Relaxed structures: Bi2OS2

Hydrostatic pressure was applied to Bi2OS2. The atoms and the lattice relaxed at each pressure.

Bi2OS2 (P4/nmm), at 2 GPa, relaxed in HSE06+D3 (VASP):
{"group": "P4/nmm", "origin": 2, "cell": {"a": 3.908, "c": 13.722}, "sites": [["Bi", "2c", 0.25, 0.25, 0.3682], ["Bi", "2c", 0.25, 0.25, 0.909], ["O", "2a", 0.25, 0.75, 0], ["S", "2c", 0.25, 0.25, 0.1877], ["S", "2c", 0.25, 0.25, 0.6077]]}

Bi2OS2 (P4/nmm), at 2 GPa, relaxed in r2SCAN+D3(BJ) (VASP):
{"group": "P4/nmm", "origin": 2, "cell": {"a": 3.925, "c": 13.674}, "sites": [["Bi", "2c", 0.25, 0.25, 0.3692], ["Bi", "2c", 0.25, 0.25, 0.9081], ["O", "2a", 0.25, 0.75, 0], ["S", "2c", 0.25, 0.25, 0.1874], ["S", "2c", 0.25, 0.25, 0.6081]]}

Bi2OS2 (P4/nmm), at 4 GPa, relaxed in HSE06+D3 (VASP):
{"group": "P4/nmm", "origin": 2, "cell": {"a": 3.888, "c": 13.514}, "sites": [["Bi", "2c", 0.25, 0.25, 0.37], ["Bi", "2c", 0.25, 0.25, 0.9076], ["O", "2a", 0.25, 0.75, 0], ["S", "2c", 0.25, 0.25, 0.1876], ["S", "2c", 0.25, 0.25, 0.6086]]}

Bi2OS2 (P4/nmm), at 4 GPa, relaxed in rev-vdW-DF2 (VASP):
{"group": "P4/nmm", "origin": 2, "cell": {"a": 3.926, "c": 13.479}, "sites": [["Bi", "2c", 0.25, 0.25, 0.3721], ["Bi", "2c", 0.25, 0.25, 0.9058], ["O", "2a", 0.25, 0.75, 0], ["S", "2c", 0.25, 0.25, 0.1868], ["S", "2c", 0.25, 0.25, 0.6085]]}

Bi2OS2 (P4/nmm), at 4 GPa, relaxed in r2SCAN+D3(BJ) (VASP):
{"group": "P4/nmm", "origin": 2, "cell": {"a": 3.905, "c": 13.472}, "sites": [["Bi", "2c", 0.25, 0.25, 0.3709], ["Bi", "2c", 0.25, 0.25, 0.9067], ["O", "2a", 0.25, 0.75, 0], ["S", "2c", 0.25, 0.25, 0.1873], ["S", "2c", 0.25, 0.25, 0.6094]]}

Bi2OS2 (P4/nmm), at 8 GPa, relaxed in HSE06+D3 (VASP):
{"group": "P4/nmm", "origin": 2, "cell": {"a": 3.855, "c": 13.151}, "sites": [["Bi", "2c", 0.25, 0.25, 0.373], ["Bi", "2c", 0.25, 0.25, 0.905], ["O", "2a", 0.25, 0.75, 0], ["S", "2c", 0.25, 0.25, 0.1872], ["S", "2c", 0.25, 0.25, 0.6121]]}

Bi2OS2 (P4/nmm), at 8 GPa, relaxed in rev-vdW-DF2 (VASP):
{"group": "P4/nmm", "origin": 2, "cell": {"a": 3.892, "c": 13.07}, "sites": [["Bi", "2c", 0.25, 0.25, 0.3758], ["Bi", "2c", 0.25, 0.25, 0.9028], ["O", "2a", 0.25, 0.75, 0], ["S", "2c", 0.25, 0.25, 0.1866], ["S", "2c", 0.25, 0.25, 0.6146]]}

Bi2OS2 (P4/nmm), at 8 GPa, relaxed in r2SCAN+D3(BJ) (VASP):
{"group": "P4/nmm", "origin": 2, "cell": {"a": 3.872, "c": 13.111}, "sites": [["Bi", "2c", 0.25, 0.25, 0.374], ["Bi", "2c", 0.25, 0.25, 0.9041], ["O", "2a", 0.25, 0.75, 0], ["S", "2c", 0.25, 0.25, 0.187], ["S", "2c", 0.25, 0.25, 0.6135]]}
